Magnetic moments of Hf3Cr2In3 (P63/mcm)

The starting structure is that of Hf3Nb2Ga3 (P63/mcm), with Nb replaced by Cr, and Ga replaced by In.

Method
VASP relaxed the atoms and the lattice in PBE, with PBE PAW potentials (Cr_pv, In_d, Hf_pv), a 520 eV cutoff, Gaussian smearing of 0.1 eV and 4×4×5 k-points along the computed cell's own vectors. The spins are collinear and spin–orbit coupling is left out, so no moment has an orbital part. An atom's moment is the part within a sphere round it, so the atoms' moments needn't add up to the cell's. In a test, such moments on V to Ni lay typically 0.2 to 0.4 μB from measured ordered moments. In a test, a search of spin orders like the one below ended with antiparallel spins for three in four known antiferromagnets, and with parallel ones for seven in eight ferromagnets.

Computing times, on virtual CPUs of a shared Intel Xeon server
Method | k-points | Work | Runs | Total CPU time
PBE (VASP) | 4×4×5 | 1 cell of 16 atoms, relaxed | 9 | 3.3 h
A total includes any relaxation, mostly from another method's geometry, and further runs for band edges, spin states, other properties or references, whose cells and meshes can differ.

A machine-learned potential finds that the relaxed structure, once disturbed, distorts and gains about 13 meV per atom or more. The PBE formation energy is against the pure elements, each relaxed by the same method, and has no fitted corrections. In a test on known compounds, such values lay typically 0.05 eV per atom from measured enthalpies, and over 0.18 in one case of ten.

Structure
The crystal is hexagonal (P63/mcm). Its 16-atom cell in fractional coordinates:
a, b, c = 8.281, 8.281, 5.393 Å; α, β, γ = 90°, 90°, 120°
Cr 0.6667 0.3333 0
Cr 0.6667 0.3333 0.5
Cr 0.3333 0.6667 0.5
Cr 0.3333 0.6667 0
In 0.592 0 0.25
In 0.592 0.592 0.75
In 0 0.408 0.75
In 0 0.592 0.25
In 0.408 0.408 0.25
In 0.408 0 0.75
Hf 0.7723 0.7723 0.25
Hf 0.7723 0 0.75
Hf 0 0.2277 0.25
Hf 0.2277 0.2277 0.75
Hf 0.2277 0 0.25
Hf 0 0.7723 0.75

Spin moments in μB, in the same order of atoms:
PBE: 2.86 −2.86 2.86 −2.86 0.00 0.00 0.00 0.00 0.00 0.00 0.00 0.00 0.00 0.00 0.00 0.00

Results
Net spin moment of the 16-atom cell: PBE gives 0.00 μB
Formation energy: PBE gives 0.084 eV/atom
Volume: PBE gives 20.02 Å³ per atom

In PBE the state given has antiparallel spins that cancel, and no gap or one of under 0.1 eV. Its spins started with sizes of 3 μB on Cr. The crystal was first relaxed from a start with parallel spins, and two other patterns of signs were then tried at that geometry. The lower lay 186 meV per atom of Cr below the first state, so it was relaxed in its turn and is the one given. The first had parallel spins, with a net moment of 4.27 μB for this cell. An order that wasn't tried may lie lower. The relaxation kept the symmetry of the atoms and their starting spins. Any distortions of under 0.02 Å were then averaged out.

As the formation energy is positive, the crystal is unstable against its elements in this method.